Relaxed structures: Ca2AgN

Films of Ca2AgN with (001) faces were cut to different thicknesses. Each has the bulk's composition, and bare surfaces. Indices refer to the conventional cell of the ordered crystal (Cmcm). The in-plane lattice was held at the bulk's, and all atoms relaxed.

Ca2AgN (Cmcm), relaxed in r2SCAN+D3(BJ) (our DFT code):
{"group": "Cmcm", "cell": {"a": 3.539, "b": 18.238, "c": 4.884}, "sites": [["Ag", "4c", 0, 0.4622, 0.25], ["Ca", "4c", 0, 0.1067, 0.25], ["Ca", "4c", 0, 0.2835, 0.25], ["N", "4c", 0, 0.3067, 0.75]]}

Ca2AgN (Cmcm), relaxed in vdW-DF-C09 (SIESTA):
{"group": "Cmcm", "cell": {"a": 3.53, "b": 18.165, "c": 4.879}, "sites": [["Ag", "4c", 0, 0.4607, 0.25], ["Ca", "4c", 0, 0.1058, 0.25], ["Ca", "4c", 0, 0.2841, 0.25], ["N", "4c", 0, 0.3069, 0.75]]}

The (001) surface of Ca2AgN (Cmcm), 4.9 Å film, relaxed in r2SCAN (our DFT code):
8
Lattice="9.3741 -0.0025 0 -0.6776 3.5017 0 0 0 15.4382" pbc="T T F"
Ag 0.449 1.903 6.482
Ca 3.696 2.532 6.464
Ca 6.756 3.124 6.565
N 5.585 1.081 6.707
N 3.112 2.419 8.732
Ca 1.941 0.376 8.873
Ca 5.001 0.968 8.974
Ag 8.247 1.596 8.956

The (001) surface of Ca2AgN (Cmcm), 4.9 Å film, relaxed in PBEsol (our DFT code):
8
Lattice="9.287 -0.0001 0 -0.6704 3.4646 0 0 0 15.4382" pbc="T T F"
Ag 0.447 1.884 6.514
Ca 3.649 2.503 6.47
Ca 6.696 3.093 6.57
N 5.528 1.07 6.715
N 3.088 2.395 8.723
Ca 1.92 0.372 8.868
Ag 8.17 1.581 8.925
Ca 4.967 0.961 8.968

The (001) surface of Ca2AgN (Cmcm), 4.9 Å film, relaxed in r2SCAN+D3(BJ) (our DFT code):
8
Lattice="9.2897 -0.0048 0 -0.6724 3.4747 0 0 0 15.4382" pbc="T T F"
Ag 0.454 1.89 6.482
Ca 3.649 2.509 6.465
Ca 6.706 3.1 6.544
N 5.536 1.071 6.7
N 3.081 2.399 8.738
Ca 1.911 0.37 8.895
Ca 4.968 0.961 8.973
Ag 8.164 1.58 8.956

The (001) surface of Ca2AgN (Cmcm), 4.9 Å film, relaxed in vdW-DF-C09 (SIESTA):
8
Lattice="9.2516 -0.0071 0 -0.6705 3.4649 0 0 0 15.4382" pbc="T T F"
Ag 0.472 1.889 6.45
Ca 3.631 2.5 6.465
Ca 6.702 3.094 6.6
N 5.521 1.068 6.716
N 3.06 2.389 8.722
Ca 1.879 0.364 8.838
Ca 4.95 0.958 8.973
Ag 8.109 1.569 8.988

The (001) surface of Ca2AgN (Cmcm), 7.3 Å film, relaxed in r2SCAN (our DFT code):
12
Lattice="9.3741 -0.0025 0 -0.6776 3.5017 0 0 0 17.8763" pbc="T T F"
Ca 6.693 3.112 6.437
Ca 3.631 2.519 6.512
N 5.518 1.068 6.582
Ag 0.39 1.892 6.574
Ca 1.924 0.372 8.938
Ca 5.13 0.993 8.938
Ag 8.321 1.61 8.938
N 3.154 2.427 8.938
N 5.518 1.068 11.294
Ag 0.39 1.892 11.302
Ca 3.631 2.519 11.364
Ca 6.693 3.112 11.44

The (001) surface of Ca2AgN (Cmcm), 7.3 Å film, relaxed in PBEsol (our DFT code):
12
Lattice="9.287 -0.0001 0 -0.6704 3.4646 0 0 0 17.8763" pbc="T T F"
Ca 6.638 3.082 6.447
Ca 3.588 2.492 6.529
N 5.466 1.058 6.596
Ag 0.381 1.871 6.589
Ca 1.905 0.369 8.938
Ca 5.102 0.987 8.938
Ag 8.243 1.595 8.938
N 3.132 2.403 8.938
N 5.466 1.058 11.281
Ag 0.381 1.871 11.287
Ca 3.588 2.492 11.347
Ca 6.638 3.082 11.429

The (001) surface of Ca2AgN (Cmcm), 7.3 Å film, relaxed in r2SCAN+D3(BJ) (our DFT code):
12
Lattice="9.2897 -0.0048 0 -0.6724 3.4747 0 0 0 17.8763" pbc="T T F"
Ca 6.645 3.088 6.43
Ca 3.586 2.496 6.513
N 5.471 1.059 6.583
Ag 0.393 1.878 6.574
Ca 1.894 0.366 8.938
Ca 5.092 0.985 8.938
Ag 8.237 1.594 8.938
N 3.119 2.406 8.938
N 5.471 1.059 11.294
Ag 0.393 1.878 11.302
Ca 3.586 2.496 11.364
Ca 6.645 3.088 11.446

The (001) surface of Ca2AgN (Cmcm), 7.3 Å film, relaxed in vdW-DF-C09 (SIESTA):
12
Lattice="9.2516 -0.0071 0 -0.6705 3.4649 0 0 0 17.8763" pbc="T T F"
Ca 3.561 2.486 6.526
Ca 6.634 3.081 6.47
N 5.452 1.055 6.589
Ag 0.412 1.877 6.572
Ca 1.862 0.36 8.938
Ca 5.07 0.981 8.938
Ag 8.171 1.581 8.938
N 3.094 2.396 8.938
N 5.452 1.055 11.288
Ag 0.412 1.877 11.304
Ca 3.561 2.486 11.351
Ca 6.634 3.081 11.406

The (001) surface of Ca2AgN (Cmcm), 9.8 Å film, relaxed in r2SCAN (our DFT code):
16
Lattice="9.3741 -0.0025 0 -0.6776 3.5017 0 0 0 20.3145" pbc="T T F"
Ag 0.445 1.903 6.509
Ca 3.71 2.534 6.506
Ca 6.762 3.125 6.462
N 5.598 1.083 6.616
Ca 1.952 0.378 8.883
Ag 8.374 1.62 8.939
N 3.191 2.434 8.864
Ca 5.157 0.998 8.965
Ca 3.539 2.501 11.349
Ag 0.322 1.879 11.375
Ca 6.745 3.122 11.431
N 5.506 1.065 11.45
N 3.099 2.416 13.699
Ca 4.986 0.965 13.808
Ag 8.251 1.597 13.806
Ca 1.934 0.374 13.853

The (001) surface of Ca2AgN (Cmcm), 9.8 Å film, relaxed in PBEsol (our DFT code):
16
Lattice="9.287 -0.0001 0 -0.6704 3.4646 0 0 0 20.3145" pbc="T T F"
Ag 0.441 1.882 6.543
Ca 3.667 2.507 6.531
Ca 6.708 3.095 6.49
N 5.546 1.073 6.641
Ca 1.928 0.373 8.89
Ag 8.295 1.605 8.948
N 3.165 2.41 8.868
Ca 5.122 0.991 8.975
Ca 3.495 2.473 11.34
N 5.451 1.055 11.446
Ag 0.321 1.859 11.366
Ca 6.689 3.092 11.424
N 3.07 2.391 13.674
Ca 1.908 0.369 13.825
Ca 4.95 0.958 13.784
Ag 8.176 1.582 13.771

The (001) surface of Ca2AgN (Cmcm), 9.8 Å film, relaxed in r2SCAN+D3(BJ) (our DFT code):
16
Lattice="9.2897 -0.0048 0 -0.6724 3.4747 0 0 0 20.3145" pbc="T T F"
Ag 0.449 1.889 6.518
Ca 3.663 2.511 6.512
Ca 6.712 3.101 6.458
N 5.548 1.073 6.619
Ca 1.922 0.372 8.893
Ag 8.287 1.604 8.944
N 3.156 2.413 8.87
Ca 5.118 0.99 8.968
Ca 3.499 2.479 11.347
N 5.461 1.057 11.444
Ag 0.33 1.866 11.371
Ca 6.696 3.098 11.421
N 3.07 2.396 13.696
Ca 4.954 0.959 13.803
Ag 8.169 1.581 13.796
Ca 1.906 0.369 13.856

The (001) surface of Ca2AgN (Cmcm), 9.8 Å film, relaxed in vdW-DF-C09 (SIESTA):
16
Lattice="9.2516 -0.0071 0 -0.6705 3.4649 0 0 0 20.3145" pbc="T T F"
Ag 0.475 1.889 6.517
Ca 3.644 2.502 6.526
Ca 6.707 3.095 6.499
N 5.536 1.071 6.633
Ca 1.898 0.367 8.895
Ag 8.227 1.592 8.948
N 3.137 2.404 8.869
Ca 5.104 0.988 8.975
Ca 3.477 2.47 11.339
N 5.444 1.053 11.445
Ag 0.354 1.866 11.366
Ca 6.683 3.091 11.419
N 3.045 2.387 13.682
Ca 1.874 0.363 13.816
Ca 4.937 0.955 13.789
Ag 8.106 1.569 13.797
